Relaxed structures: TaTi4C5

The amount of N in TaTi4C5 was varied, by putting it in place of one C atom (site 2 of 3) in cells of 30 and 10 atoms. In each cell the atoms and the lattice relaxed.

TaTi4C5 (R-3m), relaxed in PBEsol (VASP):
{"group": "R-3m", "cell": {"a": 3.066, "c": 37.369}, "sites": [["C", "3b", 0, 0, 0.5], ["C", "6c", 0, 0, 0.1006], ["C", "6c", 0, 0, 0.2989], ["Ta", "3a", 0, 0, 0], ["Ti", "6c", 0, 0, 0.1995], ["Ti", "6c", 0, 0, 0.4016]]}

TaTi4C5 (R-3m), relaxed in r2SCAN+rVV10 (VASP):
{"group": "R-3m", "cell": {"a": 3.085, "c": 37.638}, "sites": [["C", "3b", 0, 0, 0.5], ["C", "6c", 0, 0, 0.1005], ["C", "6c", 0, 0, 0.2991], ["Ta", "3a", 0, 0, 0], ["Ti", "6c", 0, 0, 0.1995], ["Ti", "6c", 0, 0, 0.4016]]}

N substituting for C (site 2 of 3) in TaTi4C5 (R-3m), 6.67% N, relaxed in PBEsol (VASP):
30
Lattice="4.5953 -2.6531 0.0009 4.5948 2.6521 0.0005 -1.5299 0.8833 12.4397" pbc="T T T"
C 3.064 -1.769 1.286
C 1.532 0.884 1.286
N 4.595 0.883 1.279
Ti 1.533 -0.884 2.552
Ti 4.595 -0.886 2.553
Ti 3.062 1.769 2.552
C 0 0.003 3.745
C 3.061 -0.002 3.745
C 6.129 -0.002 3.745
Ti 3.064 -1.769 5.001
Ti 1.532 0.884 5.001
Ti 4.595 0.884 4.999
C 1.533 -0.884 6.217
C 4.596 -0.886 6.218
C 3.063 1.768 6.219
Ti 0.001 0 7.448
Ti 3.064 -0.001 7.449
Ti 6.128 -0.002 7.449
C 3.065 -1.768 8.687
C 1.532 0.882 8.687
C 4.598 0.882 8.687
Ti 1.534 -0.886 9.892
Ti 4.597 -0.886 9.892
Ti 3.065 1.767 9.904
C 0.005 0.001 11.161
C 3.065 -0.005 11.162
C 6.126 0 11.162
Ta 3.066 -1.756 12.432
Ta 1.522 0.876 12.432
Ta 4.609 0.876 12.432

N substituting for C (site 2 of 3) in TaTi4C5 (R-3m), 6.67% N, relaxed in r2SCAN+rVV10 (VASP):
30
Lattice="4.6235 -2.6694 -0.0008 4.6224 2.6675 -0.0004 -1.5427 0.8907 12.5311" pbc="T T T"
C 1.542 0.889 1.287
N 4.623 0.888 1.278
C 7.705 0.887 1.286
Ti 1.547 -0.887 2.57
Ti 4.624 -0.897 2.57
Ti 3.076 1.781 2.57
C 0 0.003 3.767
C 3.079 -0.002 3.766
C 6.166 -0.002 3.766
Ti 3.082 -1.779 5.038
Ti 1.54 0.889 5.039
Ti 4.622 0.889 5.034
C 1.541 -0.888 6.261
C 4.622 -0.891 6.261
C 3.08 1.779 6.263
Ti -0.002 0.001 7.504
Ti 3.081 0 7.503
Ti 6.163 -0.001 7.502
C 3.081 -1.777 8.753
C 1.538 0.889 8.753
C 4.623 0.888 8.753
Ti 1.54 -0.889 9.963
Ti 4.622 -0.89 9.963
Ti 3.08 1.78 9.98
C 0.002 0.003 11.253
C 3.08 -0.003 11.252
C 6.159 0.001 11.251
Ta 3.081 -1.76 12.52
Ta 1.523 0.881 12.521
Ta 4.638 0.88 12.52

N substituting for C (site 2 of 3) in TaTi4C5 (R-3m), 20% N, relaxed in PBEsol (VASP):
10
Lattice="-3.0551 0 0 1.5276 -2.6458 0 1.5276 0.8819 12.4307" pbc="T T T"
N 0 -1.764 1.282
Ti -1.528 -0.882 2.56
C 0 0 3.726
Ti 0 -1.764 4.997
C -1.528 -0.882 6.21
Ti 0 0 7.445
C 0 -1.764 8.682
Ti 1.528 -0.882 9.894
C 0 0 11.162
Ta 0 -1.764 12.411

N substituting for C (site 2 of 3) in TaTi4C5 (R-3m), 20% N, relaxed in r2SCAN+rVV10 (VASP):
10
Lattice="-3.0734 0 0 1.5367 -2.6617 0 1.5367 0.8872 12.5198" pbc="T T T"
N 0 -1.774 1.281
Ti -1.537 -0.887 2.584
C 0 0 3.745
Ti 0 -1.774 5.037
C -1.537 -0.887 6.253
Ti 0 0 7.499
C 0 -1.774 8.748
Ti 1.537 -0.887 9.963
C 0 0 11.255
Ta 0 -1.774 12.493
